Crystal record: Mn4Ir7Ge6 (Im-3m)

The starting structure is Materials Project mp-20246.

Method
VASP relaxed the atoms and the lattice in PBE, with PBE PAW potentials (Mn_pv, Ge_d, Ir), a 520 eV cutoff, Gaussian smearing of 0.1 eV and 5×5×5 k-points along the computed cell's own vectors. The spins are collinear and spin–orbit coupling is left out, so no moment has an orbital part. An atom's moment is the part within a sphere round it, so the atoms' moments needn't add up to the cell's. In a test, such moments on V to Ni lay typically 0.2 to 0.4 μB from measured ordered moments. In a test, a search of spin orders like the one below ended with antiparallel spins for three in four known antiferromagnets, and with parallel ones for seven in eight ferromagnets.

Computing times, on virtual CPUs of a shared Intel Xeon server
Method | k-points | Work | Runs | Total CPU time
PBE (VASP) | 5×5×5 | 1 cell of 17 atoms, relaxed | 6 | 2.3 h
A total includes any relaxation, mostly from another method's geometry, and further runs for band edges, spin states, other properties or references, whose cells and meshes can differ.

The PBE formation energy is against the pure elements, each relaxed by the same method, and has no fitted corrections. In a test on known compounds, such values lay typically 0.05 eV per atom from measured enthalpies, and over 0.18 in one case of ten. It doesn't show whether the crystal is stable against other compounds.

Structure
The crystal is cubic (Im-3m). Its 17-atom cell in fractional coordinates:
a, b, c = 6.984, 6.984, 6.984 Å; α, β, γ = 109.47°, 109.47°, 109.47°
Mn 0.5 0.5 0.5
Mn 0 0 0.5
Mn 0.5 0 0
Mn 0 0.5 0
Ge 0.3066 0 0.3066
Ge 0.6934 0 0.6934
Ge 0 0.6934 0.6934
Ge 0 0.3066 0.3066
Ge 0.6934 0.6934 0
Ge 0.3066 0.3066 0
Ir 0.25 0.75 0.5
Ir 0.75 0.5 0.25
Ir 0.5 0.75 0.25
Ir 0.5 0.25 0.75
Ir 0.75 0.25 0.5
Ir 0 0 0
Ir 0.25 0.5 0.75

Spin moments in μB, in the same order of atoms:
PBE: 3.79 3.79 −3.79 −3.79 0.00 0.00 0.00 0.00 0.00 0.00 0.00 0.00 0.00 0.00 0.00 0.00 0.00

Results
Property | Method and value
Net spin moment of the 17-atom cell | PBE gives 0.00 μB
Formation energy | PBE gives −0.207 eV/atom
Volume | PBE gives 15.42 Å³ per atom

In PBE the state given has antiparallel spins that cancel, and no gap or one of under 0.1 eV. Its spins started with sizes of 4 μB on Mn. The crystal was first relaxed from a start with parallel spins, and two other patterns of signs were then tried at that geometry. The lower lay 30 meV per atom of Mn below the first state, so it was relaxed in its turn and is the one given. The first had parallel spins, with a net moment of 17.43 μB for this cell. An order that wasn't tried may lie lower. The relaxation kept the symmetry of the atoms and their starting spins. Any distortions of under 0.02 Å were then averaged out.

Experiment
The measured ordered moment of Mn is 4.11 μB at 10 K (Eriksson et al., 2005; it includes the orbital moment), while PBE gives 3.79 μB.